Relaxed structures: Ir3ZnN

In Ir3ZnN, every Ir atom was replaced by Co, Mo, Ru or Bi. Each began in the structure of Ir3ZnN, and the atoms and the lattice relaxed within its symmetry.

Ir3ZnN (Pm-3m), unstable to distortion according to a learned potential, relaxed in PBE (VASP):
{"group": "Pm-3m", "cell": {"a": 4.079}, "sites": [["Ir", "3c", 0, 0.5, 0.5], ["N", "1b", 0.5, 0.5, 0.5], ["Zn", "1a", 0, 0, 0]]}

Bi3ZnN (Pm-3m), held on the lattice of Ir3ZnN, relaxed in PBE (VASP):
{"group": "Pm-3m", "cell": {"a": 4.079}, "sites": [["Bi", "3c", 0, 0.5, 0.5], ["N", "1b", 0.5, 0.5, 0.5], ["Zn", "1a", 0, 0, 0]]}
